Trigonal Ti3VCr2C2 from first principles

Ti3VCr2C2 was derived from Ti3VAl2C2 (P3m1; itself made from Ti2AlC by substitution) by replacing Al by Cr.

We optimised the atoms and lattice with plane-wave PBEsol in our DFT code, keeping the symmetry. We then ran LAK (VASP) on the result. For comparison we relaxed it with the machine-learned potential PET-OMat-S.

Computing times, on virtual CPUs of a shared Intel Xeon (Granite Rapids) server
Method | k-points | One run
PBEsol (our DFT code) | 15×15×3 | 2.8 min on 2 CPUs
LAK (VASP) | 15×15×3 | not given
PET-OMat-S | n/a | under 1 s on 1 CPU
One run is the wall time to compute the 8-atom cell from scratch, at fixed geometry with those k-points, plus any analysis of its bands, orbitals and charges, which differs between methods.

The formation energy's elemental references include diamond-cubic C. The density of states is a broadened average over interpolated bands, and can be 20% or more from the value at the Fermi level itself. Bulk Ti3VCr2C2 was computed with parallel spins. At its relaxed geometry under PBEsol, the lower of two antiparallel starts ends within 15 meV per magnetic atom, so the true order is left open.

The crystal is trigonal (P3m1). Its primitive cell in POSCAR format:
Ti3VCr2C2
1.0
1.4571 -2.5237 0
-2.9142 0 0
0 0 -13.1825
C Cr Ti V
2 2 3 1
Direct
0.3333 0.6667 0.0022
0.3333 0.6667 0.4924
0.6667 0.3333 0.2575
0 0 0.7475
0.6667 0.3333 0.9094
0 0 0.0952
0.6667 0.3333 0.588
0 0 0.4078

Property | PBEsol | PET-OMat-S | LAK
Formation energy (eV/atom) | −0.221 | −0.229 | n/a
Spin moment per atom (μB) | 0.49 | n/a | 0.56
Volume per atom (Å³) | 12.12 | 12.55 | n/a
Density of states at E_F (states/eV per atom) | 0.82 | n/a | 0.56

It has no band gap in PBEsol, and the states at the Fermi level are mainly Cr d and Ti d.

At 0 K, PET-OMat-S finds it unstable against strain.